Relaxed structures: YAlN2

Biaxial strain was applied to YAlN2 in the (0001) plane. Positive strain is tensile. Indices refer to the conventional cell of the ordered crystal (P3m1). The atoms and the rest of the lattice relaxed, so that the only stress is the imposed one.

YAlN2 (P3m1), -3% biaxial strain in the (0001) plane, relaxed in PBEsol (Quantum ESPRESSO):
{"group": "P3m1", "cell": {"a": 3.358, "c": 5.598}, "sites": [["Al", "1a", 0, 0, 0.9909], ["N", "1a", 0, 0, 0.6579], ["N", "1c", "2/3", "1/3", 0.0863], ["Y", "1c", "2/3", "1/3", 0.5013]]}

YAlN2 (P3m1), -3% biaxial strain in the (0001) plane, relaxed in LDA (CP2K):
{"group": "P3m1", "cell": {"a": 3.334, "c": 5.545}, "sites": [["Al", "1a", 0, 0, 0.9911], ["N", "1a", 0, 0, 0.658], ["N", "1c", "2/3", "1/3", 0.0862], ["Y", "1c", "2/3", "1/3", 0.5011]]}

YAlN2 (P3m1), -1.5% biaxial strain in the (0001) plane, relaxed in PBEsol (Quantum ESPRESSO):
{"group": "P3m1", "cell": {"a": 3.41, "c": 5.52}, "sites": [["Al", "1a", 0, 0, 0.9918], ["N", "1a", 0, 0, 0.6547], ["N", "1c", "2/3", "1/3", 0.0843], ["Y", "1c", "2/3", "1/3", 0.5055]]}

YAlN2 (P3m1), -1.5% biaxial strain in the (0001) plane, relaxed in LDA (CP2K):
{"group": "P3m1", "cell": {"a": 3.385, "c": 5.466}, "sites": [["Al", "1a", 0, 0, 0.9921], ["N", "1a", 0, 0, 0.6548], ["N", "1c", "2/3", "1/3", 0.0841], ["Y", "1c", "2/3", "1/3", 0.5054]]}

YAlN2 (P3m1), +1.5% biaxial strain in the (0001) plane, relaxed in PBEsol (Quantum ESPRESSO):
{"group": "P3m1", "cell": {"a": 3.514, "c": 5.338}, "sites": [["Al", "1a", 0, 0, 0.9946], ["N", "1a", 0, 0, 0.647], ["N", "1c", "2/3", "1/3", 0.0791], ["Y", "1c", "2/3", "1/3", 0.5157]]}

YAlN2 (P3m1), +1.5% biaxial strain in the (0001) plane, relaxed in LDA (CP2K):
{"group": "P3m1", "cell": {"a": 3.488, "c": 5.28}, "sites": [["Al", "1a", 0, 0, 0.995], ["N", "1a", 0, 0, 0.6468], ["N", "1c", "2/3", "1/3", 0.0787], ["Y", "1c", "2/3", "1/3", 0.5159]]}

YAlN2 (P3m1), +3% biaxial strain in the (0001) plane, relaxed in PBEsol (Quantum ESPRESSO):
{"group": "P3m1", "cell": {"a": 3.566, "c": 5.235}, "sites": [["Al", "1a", 0, 0, 0.9967], ["N", "1a", 0, 0, 0.6423], ["N", "1c", "2/3", "1/3", 0.0758], ["Y", "1c", "2/3", "1/3", 0.5215]]}

YAlN2 (P3m1), +3% biaxial strain in the (0001) plane, relaxed in LDA (CP2K):
{"group": "P3m1", "cell": {"a": 3.54, "c": 5.176}, "sites": [["Al", "1a", 0, 0, 0.9971], ["N", "1a", 0, 0, 0.642], ["N", "1c", "2/3", "1/3", 0.0753], ["Y", "1c", "2/3", "1/3", 0.5219]]}

YAlN2 (P3m1), +3% biaxial strain in the (0001) plane, other dimensions held, relaxed in PBEsol (Quantum ESPRESSO):
{"group": "P3m1", "cell": {"a": 3.566, "c": 5.433}, "sites": [["Al", "1a", 0, 0, 0.992], ["N", "1a", 0, 0, 0.647], ["N", "1c", "2/3", "1/3", 0.0808], ["Y", "1c", "2/3", "1/3", 0.5166]]}

YAlN2 (P3m1), +3% biaxial strain in the (0001) plane, other dimensions held, relaxed in LDA (CP2K):
{"group": "P3m1", "cell": {"a": 3.54, "c": 5.378}, "sites": [["Al", "1a", 0, 0, 0.9924], ["N", "1a", 0, 0, 0.6467], ["N", "1c", "2/3", "1/3", 0.0806], ["Y", "1c", "2/3", "1/3", 0.5166]]}
